Hf2PdPt5 (I4/mmm)

Hf2PdPt5 was built from FePd3 (Pm-3m) by replacing Fe by Hf, then replacing 83.3% of the Pd by Pt in an ordered pattern.

Structure relaxed by r2SCAN in our DFT code. Relaxed separately: PBEsol (our DFT code), the machine-learned potential PET-OMAD-S and the hybrid HSE06 (our DFT code).

Computing times, on virtual CPUs of a shared Intel Xeon server
Method | k-points | One run
r2SCAN (our DFT code) | 8×8×8 | 1.8 min on 1 CPU
PBEsol (our DFT code) | 8×8×8 | 55 s on 1 CPU
rSCAN (VASP) | 8×8×8 | not given
HSE06 (our DFT code) | 7×7×7 | 64 s on 8 CPUs
PET-OMAD-S | n/a | under 1 s on 1 CPU
One run is the wall time to compute the 8-atom cell from scratch, at fixed geometry with those k-points, plus any analysis of its bands, orbitals and charges, which differs between methods.

HSE06 tends to make a metal's bands too wide and its moments too large, so a GGA is often nearer to measurement. The density of states is a broadened average over interpolated bands, and can be 20% or more from the value at the Fermi level itself.

The crystal is tetragonal (I4/mmm). Its primitive cell in POSCAR format:
Hf2PdPt5
1.0
4.0072 0 3.9918
0 4.0072 3.9918
-4.0072 0 3.9918
Hf Pt Pd
2 5 1
Direct
0 0 0
0.5 0 0.5
0 0.5 0
0.5 0.5 0.5
0.5 0 0
0 0 0.5
0 0.5 0.5
0.5 0.5 0

At 0 K, r2SCAN finds no imaginary vibration at the zone centre. Its r2SCAN energy of mixing from HfPd3 and HfPt3 in the Pm-3m structure is −16 meV/atom.

Formation energy (eV/atom): r2SCAN gives −1.116, PBEsol gives −1.072, PET-OMAD-S gives −1.079, HSE06 gives −1.239
Volume per atom (Å³): r2SCAN gives 16.03, PBEsol gives 15.77, PET-OMAD-S gives 15.73, HSE06 gives 15.97
Bulk modulus (GPa): PBEsol gives 250, PET-OMAD-S gives 221
Density of states within 0.4 eV of E_F (states/eV per atom): r2SCAN gives 0.13, PBEsol gives 0.15
Shear modulus (GPa): PBEsol gives 121, PET-OMAD-S gives 109
Debye temperature from elasticity (K): PBEsol gives 335, PET-OMAD-S gives 317

It has no band gap in r2SCAN.